Relaxed structures: Cd5HgS2Te4

In Cd5HgS2Te4, every Cd atom was replaced by Mg, Mn or Zn. Each began in the structure of Cd5HgS2Te4, and the atoms and the lattice relaxed within its symmetry.

Cd5HgS2Te4 (P3m1), relaxed in HSE06:
{"group": "P3m1", "cell": {"a": 4.489, "c": 21.931}, "sites": [["Cd", "1a", 0, 0, 0.1667], ["Cd", "1a", 0, 0, 0.4893], ["Cd", "1c", "2/3", "1/3", 0.0215], ["Cd", "1c", "2/3", "1/3", 0.3113], ["Cd", "1c", "2/3", "1/3", 0.6667], ["Hg", "1a", 0, 0, 0.8445], ["S", "1a", 0, 0, 0.2828], ["S", "1c", "2/3", "1/3", 0.1378], ["Te", "1a", 0, 0, 0.6186], ["Te", "1a", 0, 0, 0.9733], ["Te", "1c", "2/3", "1/3", 0.4413], ["Te", "1c", "2/3", "1/3", 0.7962]]}

Mg5HgS2Te4 (P3m1), relaxed in PBEsol:
{"group": "P3m1", "cell": {"a": 4.413, "c": 21.093}, "sites": [["Hg", "1a", 0, 0, 0.8482], ["Mg", "1a", 0, 0, 0.1672], ["Mg", "1a", 0, 0, 0.483], ["Mg", "1c", "2/3", "1/3", 0.029], ["Mg", "1c", "2/3", "1/3", 0.3022], ["Mg", "1c", "2/3", "1/3", 0.6635], ["S", "1a", 0, 0, 0.2816], ["S", "1c", "2/3", "1/3", 0.1445], ["Te", "1a", 0, 0, 0.6163], ["Te", "1a", 0, 0, 0.9816], ["Te", "1c", "2/3", "1/3", 0.4357], ["Te", "1c", "2/3", "1/3", 0.7972]]}

Mg5HgS2Te4 (P3m1), relaxed in r2SCAN:
{"group": "P3m1", "cell": {"a": 4.423, "c": 21.322}, "sites": [["Hg", "1a", 0, 0, 0.8482], ["Mg", "1a", 0, 0, 0.1678], ["Mg", "1a", 0, 0, 0.484], ["Mg", "1c", "2/3", "1/3", 0.0283], ["Mg", "1c", "2/3", "1/3", 0.3046], ["Mg", "1c", "2/3", "1/3", 0.6633], ["S", "1a", 0, 0, 0.2813], ["S", "1c", "2/3", "1/3", 0.1428], ["Te", "1a", 0, 0, 0.6162], ["Te", "1a", 0, 0, 0.9811], ["Te", "1c", "2/3", "1/3", 0.4368], ["Te", "1c", "2/3", "1/3", 0.7957]]}

Mn5HgS2Te4 (P3m1), spin-polarized, not the ground state, relaxed in PBEsol:
{"group": "P3m1", "cell": {"a": 4.27, "c": 20.75}, "sites": [["Hg", "1a", 0, 0, 0.8517], ["Mn", "1a", 0, 0, 0.1665], ["Mn", "1a", 0, 0, 0.4834], ["Mn", "1c", "2/3", "1/3", 0.0346], ["Mn", "1c", "2/3", "1/3", 0.2983], ["Mn", "1c", "2/3", "1/3", 0.6631], ["S", "1a", 0, 0, 0.2822], ["S", "1c", "2/3", "1/3", 0.1482], ["Te", "1a", 0, 0, 0.6134], ["Te", "1a", 0, 0, 0.9856], ["Te", "1c", "2/3", "1/3", 0.4334], ["Te", "1c", "2/3", "1/3", 0.7895]]}

Mn5HgS2Te4 (P3m1), spin-polarized, not the ground state, relaxed in r2SCAN:
{"group": "P3m1", "cell": {"a": 4.382, "c": 21.093}, "sites": [["Hg", "1a", 0, 0, 0.8486], ["Mn", "1a", 0, 0, 0.1671], ["Mn", "1a", 0, 0, 0.4843], ["Mn", "1c", "2/3", "1/3", 0.0297], ["Mn", "1c", "2/3", "1/3", 0.3038], ["Mn", "1c", "2/3", "1/3", 0.663], ["S", "1a", 0, 0, 0.2817], ["S", "1c", "2/3", "1/3", 0.1443], ["Te", "1a", 0, 0, 0.6155], ["Te", "1a", 0, 0, 0.9826], ["Te", "1c", "2/3", "1/3", 0.4362], ["Te", "1c", "2/3", "1/3", 0.7931]]}

Zn5HgS2Te4 (P3m1), relaxed in PBEsol:
{"group": "P3m1", "cell": {"a": 4.169, "c": 20.644}, "sites": [["Hg", "1a", 0, 0, 0.8493], ["S", "1a", 0, 0, 0.2834], ["S", "1c", "2/3", "1/3", 0.1414], ["Te", "1a", 0, 0, 0.6126], ["Te", "1a", 0, 0, 0.9821], ["Te", "1c", "2/3", "1/3", 0.4396], ["Te", "1c", "2/3", "1/3", 0.785], ["Zn", "1a", 0, 0, 0.171], ["Zn", "1a", 0, 0, 0.4858], ["Zn", "1c", "2/3", "1/3", 0.029], ["Zn", "1c", "2/3", "1/3", 0.312], ["Zn", "1c", "2/3", "1/3", 0.6586]]}

Zn5HgS2Te4 (P3m1), relaxed in r2SCAN:
{"group": "P3m1", "cell": {"a": 4.203, "c": 20.796}, "sites": [["Hg", "1a", 0, 0, 0.8491], ["S", "1a", 0, 0, 0.2833], ["S", "1c", "2/3", "1/3", 0.1411], ["Te", "1a", 0, 0, 0.6126], ["Te", "1a", 0, 0, 0.9822], ["Te", "1c", "2/3", "1/3", 0.4398], ["Te", "1c", "2/3", "1/3", 0.7848], ["Zn", "1a", 0, 0, 0.1713], ["Zn", "1a", 0, 0, 0.4859], ["Zn", "1c", "2/3", "1/3", 0.0288], ["Zn", "1c", "2/3", "1/3", 0.3124], ["Zn", "1c", "2/3", "1/3", 0.6586]]}

Mn5HgS2Te4 (P3m1), held on the lattice of Cd5HgS2Te4, spin-polarized, relaxed in HSE06:
{"group": "P3m1", "cell": {"a": 4.489, "c": 21.933}, "sites": [["Hg", "1a", 0, 0, 0.8473], ["Mn", "1a", 0, 0, 0.1676], ["Mn", "1a", 0, 0, 0.4862], ["Mn", "1c", "2/3", "1/3", 0.027], ["Mn", "1c", "2/3", "1/3", 0.307], ["Mn", "1c", "2/3", "1/3", 0.6646], ["S", "1a", 0, 0, 0.2804], ["S", "1c", "2/3", "1/3", 0.1404], ["Te", "1a", 0, 0, 0.6168], ["Te", "1a", 0, 0, 0.9796], ["Te", "1c", "2/3", "1/3", 0.4382], ["Te", "1c", "2/3", "1/3", 0.795]]}

Mn5HgS2Te4 (P3m1), held on the lattice of Cd5HgS2Te4, spin-polarized, relaxed in PBEsol:
{"group": "P3m1", "cell": {"a": 4.439, "c": 21.731}, "sites": [["Hg", "1a", 0, 0, 0.8485], ["Mn", "1a", 0, 0, 0.1678], ["Mn", "1a", 0, 0, 0.4857], ["Mn", "1c", "2/3", "1/3", 0.0299], ["Mn", "1c", "2/3", "1/3", 0.305], ["Mn", "1c", "2/3", "1/3", 0.6639], ["S", "1a", 0, 0, 0.2801], ["S", "1c", "2/3", "1/3", 0.1419], ["Te", "1a", 0, 0, 0.616], ["Te", "1a", 0, 0, 0.9822], ["Te", "1c", "2/3", "1/3", 0.4372], ["Te", "1c", "2/3", "1/3", 0.792]]}

Mn5HgS2Te4 (P3m1), held on the lattice of Cd5HgS2Te4, spin-polarized, relaxed in r2SCAN:
{"group": "P3m1", "cell": {"a": 4.487, "c": 21.905}, "sites": [["Hg", "1a", 0, 0, 0.8478], ["Mn", "1a", 0, 0, 0.1679], ["Mn", "1a", 0, 0, 0.4857], ["Mn", "1c", "2/3", "1/3", 0.0282], ["Mn", "1c", "2/3", "1/3", 0.3065], ["Mn", "1c", "2/3", "1/3", 0.6639], ["S", "1a", 0, 0, 0.2803], ["S", "1c", "2/3", "1/3", 0.1411], ["Te", "1a", 0, 0, 0.6162], ["Te", "1a", 0, 0, 0.9811], ["Te", "1c", "2/3", "1/3", 0.4377], ["Te", "1c", "2/3", "1/3", 0.7936]]}
